Relaxed structures: MgCdSe2

The Mg and Cd atoms of MgCdSe2 were arranged in different patterns on the sites that they share. All patterns used one cell of 16 atoms with 8 of these sites, and the atoms and the lattice relaxed.

MgCdSe2 (P3m1), P3m1 order with 38% unlike pairs, relaxed in PBE (VASP):
{"group": "P3m1", "cell": {"a": 4.318, "c": 28.087}, "sites": [["Cd", "1a", 0, 0, 0.8775], ["Cd", "1b", "1/3", "2/3", 0.2486], ["Cd", "1b", "1/3", "2/3", 0.4986], ["Cd", "1c", "2/3", "1/3", 0.6279], ["Mg", "1a", 0, 0, 0.3723], ["Mg", "1b", "1/3", "2/3", 0.0008], ["Mg", "1b", "1/3", "2/3", 0.751], ["Mg", "1c", "2/3", "1/3", 0.1221], ["Se", "1a", 0, 0, 0.4648], ["Se", "1a", 0, 0, 0.973], ["Se", "1b", "1/3", "2/3", 0.0934], ["Se", "1b", "1/3", "2/3", 0.3442], ["Se", "1b", "1/3", "2/3", 0.5941], ["Se", "1b", "1/3", "2/3", 0.8435], ["Se", "1c", "2/3", "1/3", 0.2146], ["Se", "1c", "2/3", "1/3", 0.7235]]}

MgCdSe2 (P3m1), P3m1 order with 25% unlike pairs, relaxed in PBE (VASP):
{"group": "P3m1", "cell": {"a": 4.319, "c": 28.08}, "sites": [["Cd", "1b", "1/3", "2/3", 0.4963], ["Cd", "1b", "1/3", "2/3", 0.7548], ["Cd", "1c", "2/3", "1/3", 0.1255], ["Cd", "1c", "2/3", "1/3", 0.6255], ["Mg", "1a", 0, 0, 0.3701], ["Mg", "1a", 0, 0, 0.8788], ["Mg", "1b", "1/3", "2/3", 0.2487], ["Mg", "1b", "1/3", "2/3", 0.999], ["Se", "1a", 0, 0, 0.4626], ["Se", "1a", 0, 0, 0.9712], ["Se", "1b", "1/3", "2/3", 0.0915], ["Se", "1b", "1/3", "2/3", 0.3414], ["Se", "1b", "1/3", "2/3", 0.5919], ["Se", "1b", "1/3", "2/3", 0.8506], ["Se", "1c", "2/3", "1/3", 0.221], ["Se", "1c", "2/3", "1/3", 0.7211]]}

MgCdSe2 (P3m1), P3m1 order with 12% unlike pairs, relaxed in PBE (VASP):
{"group": "P3m1", "cell": {"a": 4.32, "c": 28.074}, "sites": [["Cd", "1a", 0, 0, 0.8774], ["Cd", "1b", "1/3", "2/3", 0.0068], ["Cd", "1b", "1/3", "2/3", 0.7481], ["Cd", "1c", "2/3", "1/3", 0.6191], ["Mg", "1a", 0, 0, 0.3726], ["Mg", "1b", "1/3", "2/3", 0.2512], ["Mg", "1b", "1/3", "2/3", 0.4928], ["Mg", "1c", "2/3", "1/3", 0.1307], ["Se", "1a", 0, 0, 0.465], ["Se", "1a", 0, 0, 0.9731], ["Se", "1b", "1/3", "2/3", 0.1026], ["Se", "1b", "1/3", "2/3", 0.3438], ["Se", "1b", "1/3", "2/3", 0.5853], ["Se", "1b", "1/3", "2/3", 0.8438], ["Se", "1c", "2/3", "1/3", 0.2231], ["Se", "1c", "2/3", "1/3", 0.7147]]}
